Cs2La2OSe3 (P3m1)

This crystal was modelled from Cs2La2SSe3 (P3m1) by replacing S by O.

PBEsol: plane-wave DFT (VASP), gave the structure
HSE06: hybrid DFT (VASP), relaxed for itself
SevenNet-l3i5: machine-learned potential, relaxed for itself
r2SCAN: meta-GGA DFT (VASP), relaxed for itself

Computing times, on virtual CPUs of a shared AMD EPYC server
Method | k-points | One run
PBEsol (VASP) | 6×6×2 | 1.8 min on 1 CPU
r2SCAN (VASP) | 6×6×2 | 2.9 min on 2 CPUs
B3LYP (VASP) | 4×4×1 | 3.9 min on 16 CPUs
HSE06 (VASP) | 4×4×1 | 1.8 min on 16 CPUs
SevenNet-l3i5 | n/a | under 1 s on 1 CPU
One run is the wall time to compute the 8-atom cell from scratch, at fixed geometry with those k-points, plus any analysis of its bands, orbitals and charges, which differs between methods. Semilocal runs correct the energies, forces and stresses of B3LYP (VASP) and HSE06 (VASP) for a coarse k-mesh, and a single run's time leaves them out.

A machine-learned potential finds that this structure, once disturbed, distorts and gains at least 27 meV per atom. The HSE06 k-mesh is coarse, which can put its gap about 0.05 eV off.

The crystal is trigonal, P3m1 (No. 156), with a = 4.182 Å, c = 15.994 Å. Its sites are O 1b (1/3, 2/3, 0.1592); Se 1a (0, 0, 0.3258), 1a (0, 0, 0.6466), 1b (1/3, 2/3, 0.8604); Cs 1a (0, 0, 0.0153), 1b (1/3, 2/3, 0.4803); La 1c (2/3, 1/3, 0.2157), 1c (2/3, 1/3, 0.7511).

At 0 K, PBEsol finds it unstable against strain.

Property | PBEsol | HSE06 | SevenNet-l3i5 | r2SCAN
Band gap (eV) | 1.42 | 2.36 | n/a | 1.96
Formation energy (eV/atom) | −1.921 | −2.077 | −1.923 | −2.187
Volume per atom (Å³) | 30.28 | 31.46 | 32.09 | 31.59
Harmonic-mean electron mass (m_e) | 0.666 | 0.649 | n/a | 0.712
Harmonic-mean hole mass (m_e) | 1.01 | 1.00 | n/a | 1.12
Highest TO phonon at Γ (cm⁻¹) | 299 | n/a | 290 | 307

In PBEsol the gap is indirect; the valence edge is mainly Se p; the conduction edge is mainly La d.